Relaxed structures: Sc2InGaO6

In Sc2InGaO6, every Sc atom was replaced by Al or Bi. Each began in the structure of Sc2InGaO6, and the atoms and the lattice relaxed within its symmetry.

Bi2InGaO6 (R3), relaxed in PBEsol (VASP):
{"group": "R3", "cell": {"a": 5.67, "c": 14.794}, "sites": [["Bi", "3a", 0, 0, 0.6394], ["Bi", "3a", 0, 0, 0.8577], ["Ga", "3a", 0, 0, 0.1476], ["In", "3a", 0, 0, 0.3602], ["O", "9b", 0.0144, 0.2735, 0.2453], ["O", "9b", 0.0257, 0.6775, 0.753]]}
